Relaxed structures: B2PN

In B2PN, one P atom in 8 was replaced by C, O or Se. All runs used one cell of 32 atoms, in which the atoms and the lattice relaxed.

C substituting for P in B2PN (P-4m2), 1 in 8, relaxed in r2SCAN (VASP):
{"group": "I-42m", "cell": {"a": 8.054, "c": 8.247}, "sites": [["B", "8i", 0.1105, 0.1105, 0.6263], ["B", "8i", 0.1265, 0.1265, 0.15], ["B", "16j", 0.1242, 0.3714, 0.8501], ["C", "2b", 0, 0, 0.5], ["N", "16j", 0.0036, 0.2475, 0.2544], ["P", "2a", 0, 0, 0], ["P", "4c", 0, 0.5, 0], ["P", "8i", 0.2486, 0.2486, 0.5001]]}

C substituting for P in B2PN (P-4m2), 1 in 8, relaxed in PBE (VASP):
{"group": "I-42m", "cell": {"a": 8.066, "c": 8.28}, "sites": [["B", "8i", 0.1103, 0.1103, 0.6267], ["B", "8i", 0.1264, 0.1264, 0.1506], ["B", "16j", 0.1242, 0.3712, 0.8496], ["C", "2b", 0, 0, 0.5], ["N", "16j", 0.0036, 0.2474, 0.2545], ["P", "2a", 0, 0, 0], ["P", "4c", 0, 0.5, 0], ["P", "8i", 0.2486, 0.2486, 0.5003]]}

O substituting for P in B2PN (P-4m2), 1 in 8, spin-polarized, relaxed in r2SCAN (VASP):
{"group": "Fmm2", "cell": {"a": 11.311, "b": 11.359, "c": 8.499}, "sites": [["B", "8c", 0, 0.1119, 0.6547], ["B", "8c", 0, 0.13, 0.1356], ["B", "8d", 0.1176, 0, 0.3294], ["B", "8d", 0.1319, 0, 0.8562], ["B", "16e", 0.1253, 0.2476, 0.3513], ["B", "16e", 0.2459, 0.1252, 0.6421], ["N", "16e", 0.1238, 0.1235, 0.2405], ["N", "16e", 0.1269, 0.1274, 0.7536], ["O", "4a", 0, 0, 0.59], ["P", "4a", 0, 0, 0.9951], ["P", "8b", 0.25, 0.25, 0.4972], ["P", "8c", 0, 0.237, 0.4958], ["P", "8d", 0.2332, 0, 0.4967]]}

O substituting for P in B2PN (P-4m2), 1 in 8, spin-polarized, relaxed in PBE (VASP):
{"group": "Fmm2", "cell": {"a": 11.329, "b": 11.377, "c": 8.531}, "sites": [["B", "8c", 0, 0.1119, 0.6549], ["B", "8c", 0, 0.13, 0.1363], ["B", "8d", 0.1178, 0, 0.3293], ["B", "8d", 0.1318, 0, 0.8556], ["B", "16e", 0.1253, 0.2475, 0.3506], ["B", "16e", 0.246, 0.1252, 0.6427], ["N", "16e", 0.1237, 0.1236, 0.2406], ["N", "16e", 0.1269, 0.1273, 0.7536], ["O", "4a", 0, 0, 0.5885], ["P", "4a", 0, 0, 0.9953], ["P", "8b", 0.25, 0.25, 0.4973], ["P", "8c", 0, 0.237, 0.496], ["P", "8d", 0.2333, 0, 0.4966]]}

Se substituting for P in B2PN (P-4m2), 1 in 8, spin-polarized, relaxed in r2SCAN (VASP):
{"group": "I-42m", "cell": {"a": 8.284, "c": 8.233}, "sites": [["B", "8i", 0.1242, 0.1242, 0.1451], ["B", "8i", 0.132, 0.132, 0.654], ["B", "16j", 0.124, 0.3741, 0.3555], ["N", "16j", 0.0019, 0.2493, 0.7506], ["P", "2a", 0, 0, 0], ["P", "4c", 0, 0.5, 0], ["P", "8i", 0.2489, 0.2489, 0.0002], ["Se", "2b", 0, 0, 0.5]]}

Se substituting for P in B2PN (P-4m2), 1 in 8, spin-polarized, relaxed in PBE (VASP):
{"group": "I-42m", "cell": {"a": 8.296, "c": 8.268}, "sites": [["B", "8i", 0.1243, 0.1243, 0.1458], ["B", "8i", 0.1321, 0.1321, 0.6546], ["B", "16j", 0.124, 0.3742, 0.3548], ["N", "16j", 0.0017, 0.2495, 0.7506], ["P", "2a", 0, 0, 0], ["P", "4c", 0, 0.5, 0], ["P", "8i", 0.2488, 0.2488, 0.0001], ["Se", "2b", 0, 0, 0.5]]}
